Monoclinic Sb4As2SeS2 from first principles

Sb4As2SeS2 was modelled from Sb4As2Se3 (C2/m) by replacing 66.7% of the Se by S in an ordered pattern.

PBEsol: plane-wave DFT (VASP), gave the structure
SevenNet-l3i5: machine-learned potential, relaxed for itself
r2SCAN: meta-GGA DFT (VASP), relaxed for itself
HLE17: meta-GGA DFT (VASP), at the PBEsol geometry

Computing times, on virtual CPUs of a shared Intel Xeon server
Method | k-points | One run
PBEsol (VASP) | 8×8×8 | 5.8 min on 1 CPU
r2SCAN (VASP) | 8×8×8 | 2.6 min on 8 CPUs
HLE17 (VASP) | 8×8×8 | 4 min on 4 CPUs
SevenNet-l3i5 | n/a | under 1 s on 1 CPU
One run is the wall time to compute the 9-atom cell from scratch, at fixed geometry with those k-points, plus any analysis of its bands, orbitals and charges, which differs between methods.

A machine-learned potential finds that this structure, once disturbed, distorts and gains at least 11 meV per atom. The formation energy's elemental references include the S8 molecule. HLE17 is the meta-GGA TPSS with its exchange raised by a quarter and its correlation halved, for band gaps. The density of states is a broadened average over interpolated bands, and can be 20% or more from the value at the Fermi level itself.

The crystal is monoclinic (C2/m). Its primitive cell in extended XYZ format, in Å:
9
Lattice="0 -3.9358 0 -6.6261 1.9679 -0.4495 -1.1328 1.9679 -8.9291" pbc="T T T"
As -5.575 0 -4.007
As -2.184 0 -5.372
Se 0 0 0
S -2.924 -1.968 -1.803
S -4.835 1.968 -7.575
Sb -7.067 0 -6.503
Sb -0.692 0 -2.876
Sb -3.154 0 -8.091
Sb -4.605 0 -1.287

Property | Method and value
Formation energy (eV/atom) | PBEsol gives −0.088, SevenNet-l3i5 gives −0.109, r2SCAN gives −0.088
Volume per atom (Å³) | PBEsol gives 25.65, SevenNet-l3i5 gives 29.70, r2SCAN gives 28.01
Bulk modulus (GPa) | SevenNet-l3i5 gives 19
Density of states within 0.4 eV of E_F (states/eV per atom) | PBEsol gives 0.21, r2SCAN gives 0.14, HLE17 gives 0.13

It has no band gap in PBEsol, and the states at the Fermi level are mainly Sb p and As p.

At 0 K, SevenNet-l3i5 finds a vibration that is very soft or unstable.